Relaxed structures: InGa2AlS6

Sheets with different numbers of (100) layers were taken from layered InGa2AlS6, stacked as in the bulk. Indices refer to the conventional cell of the ordered crystal (Cm). Each sheet stands free in vacuum, and its atoms and in-plane lattice relaxed.

InGa2AlS6 (Cm), relaxed in PBE+D3(BJ) (GPAW):
{"group": "Cm", "cell": {"a": 15.952, "b": 3.692, "c": 7.084, "beta": 102.66}, "sites": [["Al", "2a", 0.4138, 0.5, 0.2096], ["Ga", "2a", 0.0908, 0, 0.8106], ["Ga", "2a", 0.1534, 0.5, 0.32], ["In", "2a", 0.3439, 0, 0.6983], ["S", "2a", 0.0077, 0.5, 0.7152], ["S", "2a", 0.1697, 0, 0.5627], ["S", "2a", 0.1779, 0, 0.1142], ["S", "2a", 0.3174, 0.5, 0.9237], ["S", "2a", 0.3289, 0.5, 0.4294], ["S", "2a", 0.4964, 0, 0.2162]]}

A sheet of InGa2AlS6 (Cm), 1 layer, relaxed in PBE+D3(BJ) (GPAW):
10
Lattice="3.6025 0 0 0 6.9306 0 0 0 18.7948" pbc="T T F"
S 0 6.852 6.463
S 0 3.323 6.6
In 1.801 1.575 7.201
Al 0 5.123 7.947
S 1.801 5.504 9.274
S 1.801 2.083 9.673
Ga 0 1.683 11.027
Ga 1.801 5.122 11.631
S 0 3.624 12.329
S 0 6.695 12.269

A sheet of InGa2AlS6 (Cm), 2 layers, relaxed in PBE+D3(BJ) (GPAW):
20
Lattice="3.6238 0 0 0 6.9647 0 0 0 27.4283" pbc="T T F"
S 0 6.9 6.734
S 0 3.356 6.866
In 1.812 1.6 7.428
Al 0 5.164 8.221
S 1.812 5.503 9.548
S 1.812 2.079 9.904
Ga 0 1.654 11.226
Ga 1.812 5.201 11.951
S 0 3.629 12.486
S 0 6.74 12.512
S 1.812 1.658 14.883
S 1.812 5.124 15.068
In 0 3.333 15.495
Al 1.812 6.936 16.394
S 0 0.335 17.691
S 0 3.833 18.013
Ga 1.812 3.467 19.372
Ga 0 6.928 20.042
S 1.812 1.548 20.643
S 1.812 5.414 20.685
